SrW6S8 (R-3)

This crystal was built from SrMo6S8 (R-3) by replacing Mo by W.

Method
The geometry is from r2SCAN (VASP, 450 eV cutoff) under symmetry constraints. Values from PBEsol (VASP) and the machine-learned potential MACE-MPA-0 follow a separate relaxation.

Computing times, on virtual CPUs of a shared Intel Xeon server
Method | k-points | One run
r2SCAN (VASP) | 5×5×5 | not given
r2SCAN (GPAW) | 5×5×5 | 3.3 min on 8 CPUs
PBEsol (VASP) | 5×5×5 | not given
MACE-MPA-0 | n/a | under 1 s on 1 CPU
One run is the wall time to compute the 15-atom cell from scratch, at fixed geometry with those k-points, plus any analysis of its bands, orbitals and charges, which differs between methods.

The formation energy's elemental references include the S8 molecule. The density of states is a broadened average over interpolated bands, and can be 20% or more from the value at the Fermi level itself. A review of the runs doubts the density of states and volume per atom from r2SCAN (VASP), as the cell's symmetry or starting geometry may have kept it from a lower structure.

Structure
The crystal is trigonal (R-3). Its primitive cell in POSCAR format:
SrW6S8
1.0
4.6495 2.6844 3.8682
-4.6495 2.6844 3.8682
0 -5.3687 3.8682
S Sr W
8 1 6
Direct
0.245 0.245 0.245
0.755 0.755 0.755
0.2591 0.6188 0.8746
0.7409 0.3812 0.1254
0.8746 0.2591 0.6188
0.1254 0.7409 0.3812
0.6188 0.8746 0.2591
0.3812 0.1254 0.7409
0 0 0
0.4185 0.5619 0.2328
0.5815 0.4381 0.7672
0.2328 0.4185 0.5619
0.7672 0.5815 0.4381
0.5619 0.2328 0.4185
0.4381 0.7672 0.5815

Properties
Method | Formation energy (eV/atom) | Volume per atom (Å³) | Density of states within 0.4 eV of E_F (states/eV per atom)
r2SCAN | −0.829 | 19.31 | 0.48
PBEsol | −0.787 | 18.37 | 0.52
MACE-MPA-0 | −0.678 | 18.77 | n/a

It has no band gap in r2SCAN, and the states at the Fermi level are mainly W d.